Relaxed structures: Mg3Zn2O5

One point defect at a time was put into Mg3Zn2O5: Mg vacancy (site 2 of 2); Zn vacancy. The perfect cell has 40 atoms. Its lattice was held, and the atoms relaxed.

A neutral Mg vacancy (site 2 of 2) in Mg3Zn2O5 (R-3m), 40-atom cell, spin-polarized, relaxed in PBEsol:
{"group": "R-3m", "cell": {"a": 6.001, "c": 36.532}, "sites": [["Mg", "6c", 0, 0, 0.2003], ["Mg", "9e", 0, 0.5, 0], ["Mg", "18h", 0.0015, 0.5007, 0.8001], ["O", "3b", 0, 0, 0.5], ["O", "6c", 0, 0, 0.1008], ["O", "6c", 0, 0, 0.3011], ["O", "9d", 0, 0.5, 0.5], ["O", "18h", 0.0003, 0.5002, 0.1009], ["O", "18h", 0.0205, 0.5102, 0.2982], ["Zn", "6c", 0, 0, 0.4017], ["Zn", "18h", 0.0077, 0.5038, 0.6019]]}
